Computed properties of Pd3In2Sb (Cmcm)

The starting structure is a calculated one from the Alexandria database (agm002234255).

Method
r2SCAN: meta-GGA DFT (our DFT code), gave the structure
HSE06: hybrid DFT (our DFT code), at the r2SCAN geometry
PBEsol: plane-wave DFT (our DFT code), relaxed for itself
PET-OMat-S: machine-learned potential, relaxed for itself

Computing times, on virtual CPUs of a shared AMD EPYC server
Method | k-points | One run
r2SCAN (our DFT code) | 6×6×6 | 2.6 min on 1 CPU
r2SCAN (VASP) | 6×6×6 | not given
PBEsol (our DFT code) | 6×6×6 | 91 s on 1 CPU
r2SCAN+SOC (our DFT code) | 6×6×6 | 2.1 min on 4 CPUs
HSE06 (our DFT code) | 6×6×6 | 2 min on 12 CPUs
PET-OMat-S | n/a | under 1 s on 1 CPU
One run is the wall time to compute the 12-atom cell from scratch, at fixed geometry with those k-points, plus any analysis of its bands, orbitals and charges, which differs between methods.

HSE06 tends to make a metal's bands too wide and its moments too large, so a GGA is often nearer to measurement. The density of states is a broadened average over interpolated bands, and can be 20% or more from the value at the Fermi level itself.

Structure
data_Pd3In2Sb
_symmetry_space_group_name_H-M 'Cmcm'
_symmetry_Int_Tables_number 63
_cell_length_a 12.184
_cell_length_b 7.116
_cell_length_c 5.599
_cell_angle_alpha 90
_cell_angle_beta 90
_cell_angle_gamma 90
loop_
_atom_site_label
_atom_site_fract_x
_atom_site_fract_y
_atom_site_fract_z
Pd1 0 0 0
Pd2 0.3403 0 0
In1 0.1721 0.1652 0.25
Sb1 0 0.6795 0.25

Stability
At 0 K, PBEsol finds no imaginary vibration at the zone centre.

Properties
Property | Method and value
Formation energy (eV/atom) | r2SCAN gives −0.511, PBEsol gives −0.470, PET-OMat-S gives −0.459
Volume per atom (Å³) | r2SCAN gives 20.22, PBEsol gives 19.81, PET-OMat-S gives 20.88
Bulk modulus (GPa) | PBEsol gives 116, PET-OMat-S gives 89
Density of states within 0.4 eV of E_F (states/eV per atom) | r2SCAN gives 0.42, HSE06 gives 0.37, PBEsol gives 0.43
Highest phonon at Γ (cm⁻¹) | PBEsol gives 225, PET-OMat-S gives 207

It has no band gap in r2SCAN. It has none in HSE06 either.